Trigonal Rb2Ni3GeF12 from first principles

The starting structure is that of Cs2Cu3SnF12 (R-3m), with Cu replaced by Ni, Sn replaced by Ge, and Cs replaced by Rb.

Method
VASP relaxed the atoms and the lattice in PBE+U, with PBE PAW potentials (F, Ni_pv, Ge_d, Rb_sv), a 520 eV cutoff, Gaussian smearing of 0.05 eV, U = 6.2 eV on Ni d and 4×4×4 k-points along the computed cell's own vectors. r2SCAN was run once at that geometry, with no U, from the same starting spins. The spins are collinear and spin–orbit coupling is left out, so no moment has an orbital part. An atom's moment is the part within a sphere round it, so the atoms' moments needn't add up to the cell's. In a test, such moments on V to Ni lay typically 0.2 to 0.4 μB from measured ordered moments. In a test, a search of spin orders like the one below ended with antiparallel spins for three in four known antiferromagnets, and with parallel ones for seven in eight ferromagnets.

Computing times, on virtual CPUs of a shared Intel Xeon server
Method | k-points | Work | Runs | Total CPU time
PBE+U (VASP) | 4×4×4 | 1 cell of 18 atoms, relaxed | 6 | 4.4 h
r2SCAN (VASP) | 4×4×4 | 1 cell of 18 atoms, fixed geometry | 1 | 2.3 h
A total includes any relaxation, mostly from another method's geometry, and further runs for band edges, spin states, other properties or references, whose cells and meshes can differ.

The PBE+U formation energy is against the pure elements, each relaxed by the same method but with no U on Ni. It includes the fitted corrections of Wang et al. (2021) that the Materials Project uses: −0.462 eV for each F and −2.541 eV for each Ni. In a test on known compounds, such values lay typically 0.05 eV per atom from measured enthalpies, and over 0.18 in one case of ten. It doesn't show whether the crystal is stable against other compounds.

Results
Net spin moment of the 18-atom cell: PBE+U gives 2.00 μB, r2SCAN gives 2.00 μB
Formation energy: PBE+U gives −2.657 eV/atom
Volume: PBE+U gives 15.47 Å³ per atom

In PBE+U the state given has antiparallel spins that don't cancel, and a gap at the computed k-points. Its spins started with sizes of 3 μB on Ni. The crystal was first relaxed from a start with parallel spins, and one other pattern of signs was then tried at that geometry. That lay 6 meV per atom of Ni below the first state, so it was relaxed in its turn and is the one given. The first had parallel spins, with a net moment of 6.00 μB for this cell. So small a difference leaves the true order open. The relaxation kept the symmetry of the atoms and their starting spins. Any distortions of under 0.02 Å were then averaged out.

Structure
The crystal is trigonal (R-3m). Its 18-atom cell in POSCAR format:
Rb2Ni3GeF12
1.0
3.6255 2.0932 6.1174
-3.6255 2.0932 6.1174
0 -4.1863 6.1174
F Ni Ge Rb
12 3 1 2
Direct
0.5713 0.1722 0.1722
0.1722 0.1722 0.5713
0.1722 0.5713 0.1722
0.4287 0.8278 0.8278
0.8278 0.8278 0.4287
0.8278 0.4287 0.8278
0.2029 0.5652 0.5652
0.5652 0.5652 0.2029
0.5652 0.2029 0.5652
0.7971 0.4348 0.4348
0.4348 0.4348 0.7971
0.4348 0.7971 0.4348
0.5 0.5 0
0.5 0 0.5
0 0.5 0.5
0.5 0.5 0.5
0.1085 0.1085 0.1085
0.8915 0.8915 0.8915

Spin moments in μB, in the same order of atoms:
PBE+U: 0.04 0.00 0.00 0.04 0.00 0.00 −0.01 0.01 0.01 −0.01 0.01 0.01 1.84 1.84 −1.84 0.00 0.00 0.00
r2SCAN: 0.07 0.00 0.00 0.07 0.00 0.00 −0.02 0.02 0.02 −0.02 0.02 0.02 1.76 1.76 −1.75 0.01 0.00 0.00